Relaxed structures: In2VO5

Films of In2VO5 were cut with (001) or (010) faces. Each has the bulk's composition, and bare surfaces. Indices refer to the conventional cell of the ordered crystal (Cmcm). The in-plane lattice was held at the bulk's, and all atoms relaxed.

In2VO5 (Cmcm), spin-polarized, relaxed in PBEsol:
{"group": "Cmcm", "cell": {"a": 3.796, "b": 10.737, "c": 10.266}, "sites": [["In", "8f", 0, 0.1396, 0.5679], ["O", "4c", 0, 0.2853, 0.75], ["O", "8f", 0, 0.0498, 0.1218], ["O", "8f", 0, 0.2921, 0.0949], ["V", "4c", 0, 0.1666, 0.25]]}

The (001) surface of In2VO5 (Cmcm), 15.4 Å film, spin-polarized, relaxed in r2SCAN:
24
Lattice="5.6907 0.0022 0 -1.2639 3.5739 0 0 0 27.0011" pbc="T T F"
O 1.274 0.45 6.661
O 3.937 1.392 7.043
In 3.959 3.411 7.517
V 2.371 0.839 7.861
O 1.976 2.709 8.136
O 4.307 3.534 9.57
O 2.426 0.858 9.855
In 2.479 2.887 10.338
In 0.845 0.299 11.424
O 0.917 2.335 11.832
O 3.427 3.222 12.198
O 2.399 0.848 13.501
V 2.207 2.791 13.501
O 3.427 3.222 14.803
O 0.917 2.335 15.169
In 0.845 0.299 15.577
In 2.479 2.887 16.663
O 2.426 0.858 17.146
O 4.307 3.534 17.431
O 1.976 2.709 18.865
V 2.371 0.839 19.14
In 3.959 3.411 19.484
O 3.937 1.392 19.959
O 1.274 0.45 20.34

The (001) surface of In2VO5 (Cmcm), 15.4 Å film, spin-polarized, relaxed in PBEsol:
24
Lattice="5.6941 0.0004 0 -1.2658 3.5791 0 0 0 27.0011" pbc="T T F"
O 1.488 0.526 6.575
O 4.287 1.516 7.073
V 2.653 0.938 7.699
In 4.269 3.523 7.671
O 2.173 2.782 7.916
O 2.35 0.831 9.574
O 4.196 3.497 9.717
In 2.296 2.826 10.265
In 0.618 0.219 11.597
O 0.761 2.282 11.754
O 3.169 3.134 12.203
O 2.003 0.708 13.501
V 1.942 2.7 13.501
O 3.169 3.134 14.798
O 0.761 2.282 15.247
In 0.618 0.219 15.404
In 2.296 2.826 16.736
O 4.196 3.497 17.284
O 2.35 0.831 17.427
O 2.173 2.782 19.085
V 2.653 0.938 19.302
In 4.269 3.523 19.33
O 4.287 1.516 19.928
O 1.488 0.526 20.426

The (010) surface of In2VO5 (Cmcm), 10.7 Å film, spin-polarized, relaxed in r2SCAN:
32
Lattice="10.3371 0 0 0 3.7908 0 0 0 22.6669" pbc="T T F"
O 6.434 0 6.591
O 9.072 0 6.591
In 0.541 0 7.643
In 4.628 0 7.643
V 7.753 0 7.645
O 1.112 1.895 7.793
O 4.057 1.895 7.793
O 7.753 1.895 8.336
O 2.584 0 8.849
O 6.132 0 9.229
O 9.373 0 9.229
V 2.584 1.895 9.297
In 6.04 1.895 10.023
In 9.465 1.895 10.023
O 1.195 1.895 10.604
O 3.973 1.895 10.604
O 6.364 1.895 12.063
O 9.142 1.895 12.063
In 0.872 1.895 12.644
In 4.297 1.895 12.644
O 0.964 0 13.438
O 4.205 0 13.438
V 7.753 1.895 13.37
O 7.753 0 13.818
O 2.584 1.895 14.331
O 6.281 1.895 14.874
O 9.225 1.895 14.874
V 2.584 0 15.022
In 5.709 0 15.024
In 9.797 0 15.024
O 1.265 0 16.076
O 3.903 0 16.076

The (010) surface of In2VO5 (Cmcm), 10.7 Å film, spin-polarized, relaxed in PBEsol (doubtful):
32
Lattice="10.2651 0 0 0 3.7964 0 0 0 22.6669" pbc="T T F"
O 6.386 0 6.496
O 9.012 0 6.496
V 7.699 0 7.531
In 0.531 0 7.661
In 4.602 0 7.661
O 1.209 1.898 7.673
O 3.923 1.898 7.673
O 7.699 1.898 8.1
O 2.566 0 8.888
O 6.12 0 9.182
O 9.277 0 9.182
V 2.566 1.898 9.247
In 6.172 1.898 10.088
In 9.226 1.898 10.088
O 1.165 1.898 10.449
O 3.967 1.898 10.449
O 6.298 1.898 12.218
O 9.1 1.898 12.218
In 1.039 1.898 12.579
In 4.093 1.898 12.579
V 7.699 1.898 13.419
O 0.988 0 13.485
O 4.145 0 13.485
O 7.699 0 13.779
O 2.566 1.898 14.567
In 5.664 0 15.006
In 9.734 0 15.006
O 6.342 1.898 14.994
O 9.056 1.898 14.994
V 2.566 0 15.136
O 1.254 0 16.171
O 3.879 0 16.171
